Relaxed structures: YMoO3

Films of YMoO3 with (100) faces were cut to different thicknesses. Each has the bulk's composition, and bare surfaces. Indices refer to the conventional cell of the ordered crystal (Pnma). The in-plane lattice was held at the bulk's, and all atoms relaxed.

YMoO3 (Pnma), spin-polarized, not the ground state, relaxed in r2SCAN:
{"group": "Pnma", "cell": {"a": 5.807, "b": 7.836, "c": 5.401}, "sites": [["Mo", "4a", 0, 0, 0], ["O", "4c", 0.0619, 0.75, 0.1356], ["O", "8d", 0.1906, 0.5674, 0.6825], ["Y", "4c", 0.071, 0.25, 0.4774]]}

The (100) surface of YMoO3 (Pnma), 5.9 Å film, spin-polarized, not the ground state, relaxed in r2SCAN (doubtful: the cell's symmetry or starting geometry may have kept it from a lower structure):
20
Lattice="7.8364 0 0 0 5.4008 0 0 0 18.2875" pbc="T T F"
O 5.877 0.911 6.873
O 4.179 3.642 6.907
O 7.575 3.642 6.907
Y 1.959 2.875 7.544
O 1.959 4.957 7.84
Mo 4.507 5.216 7.787
Mo 7.248 5.216 7.787
Y 5.877 2.66 8.282
O 0.215 1.642 8.651
O 3.703 1.642 8.651
O 4.134 4.343 9.636
O 7.621 4.343 9.636
Y 1.959 5.361 10.006
O 5.877 2.256 10.448
Mo 0.589 2.516 10.501
Mo 3.329 2.516 10.501
Y 5.877 0.175 10.743
O 0.261 0.942 11.381
O 3.657 0.942 11.381
O 1.959 3.611 11.414

The (100) surface of YMoO3 (Pnma), 5.9 Å film, spin-polarized, not the ground state, relaxed in PBEsol (doubtful):
20
Lattice="7.5127 0 0 0 5.2019 0 0 0 18.2875" pbc="T T F"
O 5.635 0.739 6.793
O 3.93 3.487 6.819
O 7.339 3.487 6.819
Y 1.878 2.697 7.537
Mo 4.183 5.088 7.726
Mo 7.086 5.088 7.726
O 1.878 4.826 7.875
Y 5.635 2.612 8.199
O 0.226 1.594 8.731
O 3.53 1.594 8.731
O 3.983 4.195 9.557
O 7.286 4.195 9.557
Y 1.878 0.011 10.088
O 5.635 2.225 10.412
Mo 0.427 2.487 10.561
Mo 3.329 2.487 10.561
Y 5.635 0.096 10.751
O 0.174 0.886 11.469
O 3.583 0.886 11.469
O 1.878 3.34 11.494

The (100) surface of YMoO3 (Pnma), 8.8 Å film, spin-polarized, not the ground state, relaxed in r2SCAN:
30
Lattice="7.8364 0 0 0 5.4008 0 0 0 21.2349" pbc="T T F"
O 4.093 3.383 6.867
O 7.662 3.383 6.867
O 5.877 0.428 7.346
Y 1.959 2.563 7.467
Mo 3.971 5.156 7.732
Mo 7.784 5.156 7.732
Y 5.877 2.535 7.894
O 1.959 4.6 8.146
O 0.552 1.558 8.905
O 3.367 1.558 8.905
O 4.317 4.468 9.577
O 7.437 4.468 9.577
O 5.877 2.036 10.149
Y 1.959 0.097 10.22
Mo 0 2.7 10.617
Mo 3.918 2.7 10.617
Y 5.877 5.304 11.015
O 1.959 3.364 11.086
O 0.399 0.932 11.658
O 3.519 0.932 11.658
O 4.47 3.843 12.33
O 7.285 3.843 12.33
O 5.877 0.8 13.088
Y 1.959 2.866 13.341
Mo 0.053 0.245 13.503
Mo 3.866 0.245 13.503
Y 5.877 2.838 13.768
O 1.959 4.973 13.889
O 0.175 2.018 14.368
O 3.743 2.018 14.368

The (100) surface of YMoO3 (Pnma), 8.8 Å film, spin-polarized, not the ground state, relaxed in PBEsol (doubtful):
30
Lattice="7.5127 0 0 0 5.2019 0 0 0 21.2349" pbc="T T F"
O 3.863 3.318 6.647
O 7.406 3.318 6.647
Y 1.878 2.28 7.25
O 5.635 0.072 7.478
Mo 3.761 4.88 7.714
Mo 7.508 4.88 7.714
Y 5.635 2.324 7.795
O 1.878 4.227 8.22
O 0.43 1.535 8.843
O 3.327 1.535 8.843
O 4.059 4.311 9.603
O 7.21 4.311 9.603
O 5.635 1.953 10.046
Y 1.878 0.123 10.172
Mo 0 2.601 10.617
Mo 3.756 2.601 10.617
Y 5.635 5.079 11.062
O 1.878 3.249 11.189
O 0.303 0.891 11.632
O 3.454 0.891 11.632
O 4.186 3.667 12.392
O 7.083 3.667 12.392
O 5.635 0.975 13.015
Y 1.878 2.878 13.439
Mo 0.005 0.321 13.521
Mo 3.752 0.321 13.521
O 1.878 5.13 13.757
Y 5.635 2.922 13.985
O 0.107 1.884 14.588
O 3.65 1.884 14.588

The (100) surface of YMoO3 (Pnma), 8.8 Å film, spin-polarized, not the ground state, relaxed in HSE06:
30
Lattice="7.8359 0 0 0 5.3959 0 0 0 21.2349" pbc="T T F"
O 4.089 3.375 6.877
O 7.665 3.375 6.877
O 5.877 0.431 7.355
Y 1.959 2.584 7.513
Mo 3.98 5.144 7.756
Mo 7.774 5.144 7.756
Y 5.877 2.527 7.896
O 1.959 4.613 8.141
O 0.55 1.552 8.905
O 3.368 1.552 8.905
O 4.315 4.47 9.587
O 7.439 4.47 9.587
Y 1.959 0.096 10.222
O 5.877 2.039 10.151
Mo 0 2.698 10.617
Mo 3.918 2.698 10.617
Y 5.877 5.3 11.013
O 1.959 3.357 11.084
O 0.397 0.926 11.648
O 3.521 0.926 11.648
O 4.468 3.844 12.329
O 7.286 3.844 12.329
O 5.877 0.783 13.094
Y 1.959 2.869 13.339
Mo 0.062 0.252 13.479
Mo 3.856 0.252 13.479
Y 5.877 2.812 13.722
O 1.959 4.965 13.88
O 0.171 2.021 14.358
O 3.747 2.021 14.358

The (100) surface of YMoO3 (Pnma), 11.8 Å film, spin-polarized, not the ground state, relaxed in r2SCAN:
40
Lattice="7.8364 0 0 0 5.4008 0 0 0 24.1823" pbc="T T F"
O 4.096 3.469 6.9
O 7.659 3.469 6.9
O 5.877 0.494 7.355
Y 1.959 2.666 7.487
Mo 3.972 5.239 7.774
Mo 7.783 5.239 7.774
Y 5.877 2.59 7.894
O 1.959 4.695 8.178
O 0.549 1.648 8.911
O 3.369 1.648 8.911
O 4.311 4.606 9.651
O 7.444 4.606 9.651
O 5.877 2.088 10.164
Y 1.959 0.227 10.266
Mo 3.921 2.786 10.607
Mo 7.833 2.786 10.607
O 1.959 3.49 10.997
Y 5.877 0 11.073
O 0.527 1.131 11.804
O 3.391 1.131 11.804
O 4.446 3.831 12.378
O 7.309 3.831 12.378
Y 1.959 2.701 13.11
O 5.877 0.79 13.185
Mo 0.003 0.086 13.575
Mo 3.915 0.086 13.575
Y 5.877 2.927 13.916
O 1.959 4.788 14.018
O 0.392 1.905 14.531
O 3.526 1.905 14.531
O 4.467 4.349 15.271
O 7.288 4.349 15.271
O 5.877 1.995 16.005
Y 1.959 5.29 16.288
Mo 0.054 2.539 16.408
Mo 3.864 2.539 16.408
Y 5.877 5.366 16.695
O 1.959 3.194 16.827
O 0.178 0.769 17.283
O 3.741 0.769 17.283
